Relaxed structures: CrIr3

In CrIr3, every Ir atom was replaced by Ni, Ru, Pd or Pt. Each began in the structure of CrIr3, and the atoms and the lattice relaxed within its symmetry.

CrIr3 (Pm-3m), spin-polarized, relaxed in SCAN+rVV10 (VASP):
{"group": "Pm-3m", "cell": {"a": 3.743}, "sites": [["Cr", "1a", 0, 0, 0], ["Ir", "3c", 0, 0.5, 0.5]]}

CrIr3 (Pm-3m), spin-polarized, relaxed in HSEsol (our DFT code):
{"group": "Pm-3m", "cell": {"a": 3.777}, "sites": [["Cr", "1a", 0, 0, 0], ["Ir", "3c", 0, 0.5, 0.5]]}

CrIr3 (Pm-3m), spin-polarized, relaxed in HSE06 (VASP) (doubtful):
{"group": "Pm-3m", "cell": {"a": 3.813}, "sites": [["Cr", "1a", 0, 0, 0], ["Ir", "3c", 0, 0.5, 0.5]]}

CrIr3 (Pm-3m), spin-polarized, relaxed in optB88-vdW (SIESTA):
{"group": "Pm-3m", "cell": {"a": 3.821}, "sites": [["Cr", "1a", 0, 0, 0], ["Ir", "3c", 0, 0.5, 0.5]]}

CrNi3 (Pm-3m), spin-polarized, relaxed in WC (GPAW):
{"group": "Pm-3m", "cell": {"a": 3.508}, "sites": [["Cr", "1a", 0, 0, 0], ["Ni", "3c", 0, 0.5, 0.5]]}

CrNi3 (Pm-3m), spin-polarized, relaxed in SCAN+rVV10 (VASP):
{"group": "Pm-3m", "cell": {"a": 3.504}, "sites": [["Cr", "1a", 0, 0, 0], ["Ni", "3c", 0, 0.5, 0.5]]}

CrNi3 (Pm-3m), spin-polarized, relaxed in HSEsol (our DFT code):
{"group": "Pm-3m", "cell": {"a": 3.561}, "sites": [["Cr", "1a", 0, 0, 0], ["Ni", "3c", 0, 0.5, 0.5]]}

CrRu3 (Pm-3m), relaxed in WC (GPAW):
{"group": "Pm-3m", "cell": {"a": 3.734}, "sites": [["Cr", "1a", 0, 0, 0], ["Ru", "3c", 0, 0.5, 0.5]]}

CrRu3 (Pm-3m), relaxed in SCAN+rVV10 (VASP):
{"group": "Pm-3m", "cell": {"a": 3.724}, "sites": [["Cr", "1a", 0, 0, 0], ["Ru", "3c", 0, 0.5, 0.5]]}

CrRu3 (Pm-3m), relaxed in HSEsol (our DFT code):
{"group": "Pm-3m", "cell": {"a": 3.692}, "sites": [["Cr", "1a", 0, 0, 0], ["Ru", "3c", 0, 0.5, 0.5]]}

CrPd3 (Pm-3m), spin-polarized, not the ground state, relaxed in WC (GPAW):
{"group": "Pm-3m", "cell": {"a": 3.849}, "sites": [["Cr", "1a", 0, 0, 0], ["Pd", "3c", 0, 0.5, 0.5]]}

CrPd3 (Pm-3m), spin-polarized, not the ground state, relaxed in SCAN+rVV10 (VASP):
{"group": "Pm-3m", "cell": {"a": 3.861}, "sites": [["Cr", "1a", 0, 0, 0], ["Pd", "3c", 0, 0.5, 0.5]]}

CrPt3 (Pm-3m), spin-polarized, relaxed in WC (GPAW):
{"group": "Pm-3m", "cell": {"a": 3.875}, "sites": [["Cr", "1a", 0, 0, 0], ["Pt", "3c", 0, 0.5, 0.5]]}

CrPt3 (Pm-3m), spin-polarized, relaxed in SCAN+rVV10 (VASP):
{"group": "Pm-3m", "cell": {"a": 3.84}, "sites": [["Cr", "1a", 0, 0, 0], ["Pt", "3c", 0, 0.5, 0.5]]}

CrNi3 (Pm-3m), held on the lattice of CrIr3, spin-polarized, relaxed in r2SCAN (our DFT code):
{"group": "Pm-3m", "cell": {"a": 3.806}, "sites": [["Cr", "1a", 0, 0, 0], ["Ni", "3c", 0, 0.5, 0.5]]}

CrNi3 (Pm-3m), held on the lattice of CrIr3, spin-polarized, relaxed in PBEsol (our DFT code):
{"group": "Pm-3m", "cell": {"a": 3.776}, "sites": [["Cr", "1a", 0, 0, 0], ["Ni", "3c", 0, 0.5, 0.5]]}

CrNi3 (Pm-3m), held on the lattice of CrIr3, spin-polarized, relaxed in WC (GPAW):
{"group": "Pm-3m", "cell": {"a": 3.786}, "sites": [["Cr", "1a", 0, 0, 0], ["Ni", "3c", 0, 0.5, 0.5]]}

CrNi3 (Pm-3m), held on the lattice of CrIr3, spin-polarized, relaxed in SCAN+rVV10 (VASP):
{"group": "Pm-3m", "cell": {"a": 3.743}, "sites": [["Cr", "1a", 0, 0, 0], ["Ni", "3c", 0, 0.5, 0.5]]}

CrNi3 (Pm-3m), held on the lattice of CrIr3, spin-polarized, relaxed in HSEsol (our DFT code) (doubtful):
{"group": "Pm-3m", "cell": {"a": 3.777}, "sites": [["Cr", "1a", 0, 0, 0], ["Ni", "3c", 0, 0.5, 0.5]]}
